Relaxed structures: HfCoNiGa

Films of HfCoNiGa with (110) faces were cut to different thicknesses. Each has the bulk's composition, and bare surfaces. The in-plane lattice was held at the bulk's, and all atoms relaxed.

HfCoNiGa (F-43m), spin-polarized, relaxed in PBEsol:
{"group": "F-43m", "cell": {"a": 5.975}, "sites": [["Co", "4c", 0.25, 0.25, 0.25], ["Ga", "4b", 0, 0, 0.5], ["Hf", "4a", 0, 0, 0], ["Ni", "4d", 0.25, 0.25, 0.75]]}

The (110) surface of HfCoNiGa (F-43m), 4.2 Å film, spin-polarized, relaxed in r2SCAN:
8
Lattice="6.0431 0 0 0 4.2731 0 0 0 15.1125" pbc="T T F"
Hf 2.994 2.137 6.399
Co 4.712 0 6.61
Ga 0.011 2.137 6.581
Ni 1.347 0 6.673
Ni 4.368 2.137 8.439
Ga 3.033 0 8.532
Co 1.691 2.137 8.503
Hf 6.016 0 8.714

The (110) surface of HfCoNiGa (F-43m), 4.2 Å film, spin-polarized, relaxed in PBEsol:
8
Lattice="5.9749 0 0 0 4.2249 0 0 0 15.1125" pbc="T T F"
Hf 2.989 2.112 6.385
Ga 5.954 2.112 6.532
Ni 1.31 0 6.635
Co 4.684 0 6.726
Co 1.696 2.112 8.387
Ni 4.297 2.112 8.477
Ga 2.967 0 8.58
Hf 0.002 0 8.727

The (110) surface of HfCoNiGa (F-43m), 6.3 Å film, spin-polarized, relaxed in r2SCAN:
12
Lattice="6.0431 0 0 0 4.2731 0 0 0 17.225" pbc="T T F"
Hf 2.985 2.137 6.435
Co 4.626 0 6.524
Ga 6.039 2.137 6.493
Ni 1.466 0 6.615
Ga 3.034 0 8.613
Hf 6.04 0 8.613
Co 1.61 2.137 8.613
Ni 4.408 2.137 8.613
Ni 1.466 0 10.61
Co 4.626 0 10.701
Ga 6.039 2.137 10.732
Hf 2.985 2.137 10.79

The (110) surface of HfCoNiGa (F-43m), 6.3 Å film, spin-polarized, relaxed in PBEsol:
12
Lattice="5.9749 0 0 0 4.2249 0 0 0 17.225" pbc="T T F"
Hf 2.987 2.112 6.438
Ga 5.957 2.112 6.474
Ni 1.413 0 6.602
Co 4.575 0 6.612
Ga 2.994 0 8.613
Hf 5.961 0 8.613
Co 1.636 2.112 8.613
Ni 4.355 2.112 8.613
Ni 1.413 0 10.623
Co 4.575 0 10.613
Hf 2.987 2.112 10.787
Ga 5.957 2.112 10.751

The (110) surface of HfCoNiGa (F-43m), 8.5 Å film, spin-polarized, relaxed in r2SCAN:
16
Lattice="6.0431 0 0 0 4.2731 0 0 0 19.3375" pbc="T T F"
Hf 2.992 2.137 6.391
Co 4.64 0 6.532
Ga 0.006 2.137 6.461
Ni 1.449 0 6.624
Co 1.548 2.137 8.536
Ni 4.473 2.137 8.531
Ga 3.028 0 8.563
Hf 6.037 0 8.647
Hf 3.015 2.137 10.69
Ni 1.451 0 10.806
Co 4.569 0 10.802
Ga 0.007 2.137 10.775
Ni 4.471 2.137 12.714
Co 1.618 2.137 12.805
Ga 3.028 0 12.877
Hf 6.014 0 12.947

The (110) surface of HfCoNiGa (F-43m), 8.5 Å film, spin-polarized, relaxed in PBEsol:
16
Lattice="5.9749 0 0 0 4.2249 0 0 0 19.3375" pbc="T T F"
Hf 2.999 2.112 6.425
Ga 5.958 2.112 6.459
Ni 1.392 0 6.625
Co 4.597 0 6.643
Co 1.558 2.112 8.516
Ga 2.984 0 8.558
Ni 4.424 2.112 8.552
Hf 5.962 0 8.669
Hf 2.975 2.112 10.668
Ni 1.437 0 10.785
Co 4.546 0 10.822
Ga 5.971 2.112 10.78
Co 1.61 2.112 12.695
Ni 4.38 2.112 12.712
Hf 0.011 0 12.912
Ga 2.971 0 12.879
